Relaxed structures: SrTiO3

In SrTiO3, one Ti atom in 7 was replaced by Mg, Cu or Te. All runs used one cell of 35 atoms, in which the atoms and the lattice relaxed.

Mg substituting for Ti in SrTiO3 (Pm-3m), 1 in 7, spin-polarized, relaxed in r2SCAN (VASP):
{"group": "R-3", "cell": {"a": 14.703, "c": 6.811}, "sites": [["Mg", "3b", 0, 0, 0.5], ["O", "9e", 0, 0.5, 0], ["O", "18f", 0.0235, 0.6199, 0.336], ["O", "18f", 0.0243, 0.1226, 0.3271], ["O", "18f", 0.0723, 0.8564, 0.9997], ["Sr", "3a", 0, 0, 0], ["Sr", "18f", 0.047, 0.2366, 0.6664], ["Ti", "18f", 0.0455, 0.2352, 0.1719]]}

Mg substituting for Ti in SrTiO3 (Pm-3m), 1 in 7, spin-polarized, relaxed in PBEsol (VASP) (doubtful):
{"group": "R-3", "cell": {"a": 14.64, "c": 6.778}, "sites": [["Mg", "3b", 0, 0, 0.5], ["O", "9e", 0, 0.5, 0], ["O", "18f", 0.0233, 0.62, 0.336], ["O", "18f", 0.0241, 0.1225, 0.327], ["O", "18f", 0.0726, 0.8564, 0.9996], ["Sr", "3a", 0, 0, 0], ["Sr", "18f", 0.047, 0.2368, 0.6666], ["Ti", "18f", 0.0455, 0.2352, 0.1718]]}

Cu substituting for Ti in SrTiO3 (Pm-3m), 1 in 7, spin-polarized, relaxed in r2SCAN (VASP):
{"group": "R-3", "cell": {"a": 14.633, "c": 6.774}, "sites": [["Cu", "3b", 0, 0, 0.5], ["O", "9e", 0, 0.5, 0], ["O", "18f", 0.0231, 0.6191, 0.3328], ["O", "18f", 0.0237, 0.1202, 0.3314], ["O", "18f", 0.0722, 0.8572, 0.9996], ["Sr", "3a", 0, 0, 0], ["Sr", "18f", 0.0469, 0.2357, 0.6655], ["Ti", "18f", 0.0464, 0.2364, 0.1695]]}

Cu substituting for Ti in SrTiO3 (Pm-3m), 1 in 7, spin-polarized, relaxed in PBEsol (VASP) (doubtful):
{"group": "R-3", "cell": {"a": 14.536, "c": 6.73}, "sites": [["Cu", "3b", 0, 0, 0.5], ["O", "9e", 0, 0.5, 0], ["O", "18f", 0.0228, 0.6189, 0.3302], ["O", "18f", 0.0246, 0.1193, 0.3338], ["O", "18f", 0.0727, 0.8578, 0.9983], ["Sr", "3a", 0, 0, 0], ["Sr", "18f", 0.0469, 0.2349, 0.6645], ["Ti", "18f", 0.0477, 0.2378, 0.1666]]}

Te substituting for Ti in SrTiO3 (Pm-3m), 1 in 7, relaxed in r2SCAN (VASP):
{"group": "R-3", "cell": {"a": 14.822, "c": 6.864}, "sites": [["O", "9e", 0, 0.5, 0], ["O", "18f", 0.0161, 0.1226, 0.3227], ["O", "18f", 0.0212, 0.6199, 0.3381], ["O", "18f", 0.0726, 0.8562, 0.0047], ["Sr", "3a", 0, 0, 0], ["Sr", "18f", 0.0484, 0.2418, 0.668], ["Te", "3b", 0, 0, 0.5], ["Ti", "18f", 0.051, 0.242, 0.1595]]}

Te substituting for Ti in SrTiO3 (Pm-3m), 1 in 7, relaxed in PBEsol (VASP):
{"group": "R-3", "cell": {"a": 14.77, "c": 6.833}, "sites": [["O", "9e", 0, 0.5, 0], ["O", "18f", 0.0112, 0.1214, 0.3227], ["O", "18f", 0.02, 0.6194, 0.3396], ["O", "18f", 0.0719, 0.8562, 0.0081], ["Sr", "3a", 0, 0, 0], ["Sr", "18f", 0.0486, 0.2429, 0.6672], ["Te", "3b", 0, 0, 0.5], ["Ti", "18f", 0.0515, 0.242, 0.1586]]}
